Relaxed structures: BaSn2O3

In BaSn2O3, one O atom in 12 (site 2 of 3) was replaced by N, P or As. All runs used one cell of 24 atoms, in which the atoms and the lattice relaxed.

N substituting for O (site 2 of 3) in BaSn2O3 (Pca21), 1 in 12, spin-polarized, relaxed in r2SCAN:
24
Lattice="-0.0525 -0.0789 -5.8415 -0.0656 -8.7549 -0.118 -9.5464 -0.0703 -0.0843" pbc="T T T"
Sn -1.276 -5.364 -5.808
O -4.848 -1.785 -5.71
Ba -4.061 -7.832 -5.633
Sn -5.998 -3.611 -5.621
Sn -7.811 -6.644 -5.479
Ba -8.757 -1.14 -5.536
Sn -2.956 -2.382 -5.161
O -2.394 -6.176 -4.254
O -7.108 -2.727 -4.114
N -7.743 -7.805 -3.777
O -2.866 -1.004 -3.568
O -4.792 -7.126 -2.919
Sn -3.684 -5.304 -2.868
O -9.545 -1.795 -2.846
Ba -0.939 -7.792 -2.7
Sn -8.355 -3.586 -2.706
Ba -5.635 -1.08 -2.6
Sn -6.743 -6.6 -2.444
Sn -1.895 -2.336 -2.232
O -2.562 -6.106 -1.315
O -7.239 -2.715 -1.192
O -6.76 -7.989 -0.857
O -1.973 -0.944 -0.642
O -0.103 -7.111 -0.153

N substituting for O (site 2 of 3) in BaSn2O3 (Pca21), 1 in 12, spin-polarized, relaxed in PBEsol:
24
Lattice="-0.0569 -0.116 -5.8064 -0.0518 -8.5467 -0.1759 -9.4785 -0.0546 -0.0922" pbc="T T T"
Sn -1.249 -5.214 -5.874
O -4.808 -1.795 -5.747
Ba -4.01 -7.688 -5.649
Sn -5.974 -3.619 -5.594
Sn -7.758 -6.433 -5.473
Ba -8.687 -1.12 -5.47
Sn -2.954 -2.427 -5.101
O -2.326 -6.049 -4.299
O -7.044 -2.697 -4.076
N -7.717 -7.618 -3.78
O -2.921 -1.045 -3.51
O -4.737 -6.964 -3.068
Sn -3.642 -5.142 -2.954
O -9.509 -1.773 -2.909
Ba -0.918 -7.63 -2.729
Sn -8.315 -3.566 -2.684
Ba -5.62 -1.05 -2.571
Sn -6.662 -6.376 -2.505
Sn -1.891 -2.354 -2.186
O -2.551 -5.958 -1.381
O -7.226 -2.65 -1.172
O -6.622 -7.708 -0.868
O -1.901 -0.958 -0.591
O -0.078 -6.924 -0.268

P substituting for O (site 2 of 3) in BaSn2O3 (Pca21), 1 in 12, relaxed in r2SCAN:
24
Lattice="-0.0492 -0.0836 -5.9203 -0.0591 -8.5999 -0.1329 -10.0916 -0.062 -0.0814" pbc="T T T"
Sn -1.466 -5.376 -5.837
O -5.129 -1.665 -5.814
Ba -4.521 -7.596 -5.673
Sn -6.486 -3.391 -5.739
Ba -9.436 -1.151 -5.66
Sn -8.516 -6.185 -5.504
Sn -3.289 -2.558 -5.396
O -2.546 -6.256 -4.278
O -7.495 -2.468 -4.203
O -2.921 -1.374 -3.717
P -8.235 -7.769 -3.589
O -10.104 -1.879 -3
O -4.9 -7.116 -2.862
Sn -3.744 -5.296 -2.869
Sn -8.628 -3.405 -2.751
Ba -5.697 -1.136 -2.684
Ba -1.263 -7.858 -2.628
Sn -6.745 -6.129 -2.504
Sn -1.829 -2.657 -2.43
O -2.76 -6.144 -1.252
O -7.618 -2.347 -1.25
O -2.086 -1.335 -0.811
O -6.905 -6.967 -0.653
O -0.142 -6.999 -0.221

P substituting for O (site 2 of 3) in BaSn2O3 (Pca21), 1 in 12, relaxed in PBEsol:
24
Lattice="-0.0373 -0.1071 -5.8745 -0.0397 -8.4949 -0.1675 -10.0317 -0.0396 -0.0615" pbc="T T T"
Sn -1.421 -5.302 -5.838
O -5.06 -1.664 -5.83
Sn -6.424 -3.393 -5.705
Ba -4.444 -7.528 -5.639
Ba -9.334 -1.118 -5.613
Sn -8.434 -6.099 -5.431
Sn -3.236 -2.554 -5.333
O -2.5 -6.192 -4.275
O -7.416 -2.421 -4.177
O -2.954 -1.346 -3.646
P -8.211 -7.696 -3.518
O -10.05 -1.847 -3.039
O -4.874 -7.033 -2.903
Sn -3.719 -5.206 -2.894
Sn -8.579 -3.381 -2.748
Ba -5.666 -1.121 -2.655
Ba -1.258 -7.772 -2.629
Sn -6.705 -6.042 -2.473
Sn -1.814 -2.644 -2.394
O -2.748 -6.076 -1.271
O -7.58 -2.305 -1.246
O -1.99 -1.311 -0.765
O -6.822 -6.881 -0.604
O -0.113 -6.907 -0.271

As substituting for O (site 2 of 3) in BaSn2O3 (Pca21), 1 in 12, relaxed in r2SCAN:
24
Lattice="-0.0555 -0.0997 -5.9216 -0.0443 -8.6175 -0.1558 -10.1652 -0.0441 -0.0941" pbc="T T T"
Sn -1.49 -5.419 -5.857
Sn -6.531 -3.37 -5.754
O -5.147 -1.654 -5.823
Ba -4.596 -7.587 -5.699
Ba -9.52 -1.158 -5.719
Sn -8.61 -6.17 -5.539
Sn -3.314 -2.579 -5.418
O -2.586 -6.291 -4.302
O -7.543 -2.443 -4.227
O -2.915 -1.412 -3.733
As -8.311 -7.833 -3.569
O -10.167 -1.887 -3.022
Sn -3.757 -5.315 -2.884
O -4.922 -7.136 -2.849
Sn -8.663 -3.382 -2.768
Ba -1.326 -7.908 -2.653
Ba -5.686 -1.158 -2.703
Sn -6.757 -6.105 -2.525
Sn -1.814 -2.701 -2.456
O -2.778 -6.171 -1.269
O -7.645 -2.309 -1.275
O -2.079 -1.381 -0.837
O -6.945 -6.884 -0.652
O -0.152 -7.013 -0.239

As substituting for O (site 2 of 3) in BaSn2O3 (Pca21), 1 in 12, relaxed in PBEsol:
24
Lattice="-0.043 -0.1277 -5.8716 -0.0217 -8.5048 -0.1972 -10.1134 -0.0179 -0.073" pbc="T T T"
Sn -1.448 -5.342 -5.859
O -5.077 -1.653 -5.833
Ba -4.525 -7.51 -5.67
Sn -6.469 -3.374 -5.713
Ba -9.42 -1.125 -5.677
Sn -8.537 -6.082 -5.456
Sn -3.258 -2.575 -5.355
O -2.551 -6.22 -4.303
O -7.465 -2.391 -4.2
O -2.941 -1.38 -3.663
As -8.292 -7.768 -3.493
O -10.111 -1.845 -3.06
O -4.901 -7.05 -2.883
Sn -3.74 -5.218 -2.91
Sn -8.614 -3.353 -2.765
Ba -1.324 -7.81 -2.662
Ba -5.652 -1.147 -2.674
Sn -6.727 -6.017 -2.497
Sn -1.79 -2.687 -2.426
O -2.767 -6.097 -1.292
O -7.603 -2.266 -1.272
O -1.979 -1.357 -0.797
O -6.874 -6.79 -0.602
O -0.125 -6.914 -0.286
